YHfZr6Cu4 (I4mm)

This crystal was built from ScZr3Cu2 (P4mm) by replacing 50% of the Sc by Y in an ordered pattern, then replacing Sc by Hf.

r2SCAN: meta-GGA DFT (our DFT code), gave the structure
HSE06: hybrid DFT (our DFT code), relaxed for itself
PBEsol: plane-wave DFT (our DFT code), relaxed for itself
MACE-MPA-0: machine-learned potential, relaxed for itself

Computing times, on virtual CPUs of a shared AMD EPYC server
Method | k-points | One run
r2SCAN (our DFT code) | 7×7×7 | 2.7 min on 1 CPU
r2SCAN (VASP) | 7×7×7 | not given
PBEsol (our DFT code) | 7×7×7 | 90 s on 1 CPU
r2SCAN-L (VASP) | 7×7×7 | not given
r2SCAN+SOC (our DFT code) | 7×7×7 | 2 min on 4 CPUs
HSE06 (our DFT code) | 7×7×7 | 83 s on 16 CPUs
HSEsol (our DFT code) | 7×7×7 | 72 s on 16 CPUs
MACE-MPA-0 | n/a | under 1 s on 1 CPU
One run is the wall time to compute the 12-atom cell from scratch, at fixed geometry with those k-points, plus any analysis of its bands, orbitals and charges, which differs between methods.

HSE06 tends to make a metal's bands too wide and its moments too large, so a GGA is often nearer to measurement. The density of states is a broadened average over interpolated bands, and can be 20% or more from the value at the Fermi level itself.

The crystal is tetragonal (I4mm). Its primitive cell in POSCAR format:
YHfZr6Cu4
1.0
-3.2352 3.2352 0
-3.2352 -3.2352 0
3.2352 0 11.3049
Y Hf Cu Zr
1 1 4 6
Direct
0.0016 0.0016 0.0031
0.4969 0.4969 0.9939
0.3236 0.3236 0.6472
0.8251 0.8251 0.6502
0.0808 0.5808 0.1616
0.5808 0.0808 0.1616
0.156 0.156 0.312
0.6539 0.6539 0.3077
0.2485 0.7485 0.4969
0.7485 0.2485 0.4969
0.4008 0.9008 0.8016
0.9008 0.4008 0.8016

At 0 K, MACE-MPA-0 finds no imaginary vibration in a supercell of 48 atoms.

Property | Method and value
Formation energy (eV/atom) | r2SCAN gives −0.102, HSE06 gives −0.096, PBEsol gives −0.110, MACE-MPA-0 gives −0.111
Volume per atom (Å³) | r2SCAN gives 19.72, HSE06 gives 19.97, PBEsol gives 19.08, MACE-MPA-0 gives 19.94
Bulk modulus (GPa) | PBEsol gives 110, MACE-MPA-0 gives 99
Density of states within 0.4 eV of E_F (states/eV per atom) | r2SCAN gives 0.66, HSE06 gives 0.46, PBEsol gives 0.69
Shear modulus (GPa) | PBEsol gives 49, MACE-MPA-0 gives 43
Debye temperature from elasticity (K) | PBEsol gives 312, MACE-MPA-0 gives 295

It has no band gap in r2SCAN. It has none in HSE06 or HSEsol either.